Computed properties of Ta2CoIrSi2 (P-4m2)

This crystal was derived from NbCoSi (F-43m) by making a 2 + 2 superlattice of Co and Ir (001) planes (on the ordered crystal's own axes), then replacing Nb by Ta.

Method
VASP relaxed the cell in HSE06, with PBE PAW potentials (Si, Co, Ta_pv, Ir), a 500 eV cutoff, Gaussian smearing of 0.02 eV, 25% exact exchange screened at 0.2 1/Å, and energies, forces and stresses corrected to twice the k-points along each axis by r2SCAN's change. A copy was also relaxed with r2SCAN (VASP) and the machine-learned potential SevenNet-0.

Computing times, on virtual CPUs of a shared Intel Xeon server
Method | k-points | One run
HSE06 (VASP) | 3×3×1 | 4.7 min on 4 CPUs
r2SCAN (VASP) | 7×7×2 | 6.7 min on 2 CPUs
HLE17 (VASP) | 7×7×2 | 15 min on 2 CPUs
mBJ (VASP) | 7×7×2 | 27 min on 1 CPU
PBE0 (VASP) | 4×4×1 | 4.1 min on 8 CPUs
SevenNet-0 | n/a | under 1 s on 1 CPU
One run is the wall time to compute the 12-atom cell from scratch, at fixed geometry with those k-points, plus any analysis of its bands, orbitals and charges, which differs between methods. Semilocal runs correct the energies, forces and stresses of HSE06 (VASP) for a coarse k-mesh, and a single run's time leaves them out.

The properties listed below are for a state with no moment on Co. Spin-orbit coupling is left out of the properties listed below, though the crystal holds Ir. The HSE06 k-mesh is coarse, which can put its gap about 0.1 eV off.

Properties
Method | Band gap (eV) | Formation energy (eV/atom) | Volume per atom (Å³) | Bulk modulus (GPa)
HSE06 | 1.67 | −0.715 | 15.77 | n/a
r2SCAN | 1.16 | −0.705 | 15.98 | n/a
SevenNet-0 | n/a | −0.529 | 16.29 | 199

In HSE06 the gap is indirect; the conduction edge is mainly Ta d. PBE0 typically makes a semiconductor's gap 0.5 eV too wide. The hybrid PBE0 in the program VASP disagrees on the band gap, giving 2.25 eV.

Stability
At 0 K, PBEsol in the program VASP finds no imaginary vibration at the zone centre.

Structure
The crystal is tetragonal (P-4m2). Its primitive cell in extended XYZ format, in Å:
12
Lattice="0 -4.0446 0 -4.0446 0 0 0 0 -11.5686" pbc="T T T"
Si -2.022 -2.022 -0.121
Si -2.022 -2.022 -5.663
Si 0 0 -2.892
Si 0 0 -8.676
Ir -2.022 0 -10.204
Ir 0 -2.022 -7.149
Co -2.022 0 -4.254
Co 0 -2.022 -1.53
Ta 0 0 -0.192
Ta 0 0 -5.592
Ta -2.022 -2.022 -2.892
Ta -2.022 -2.022 -8.676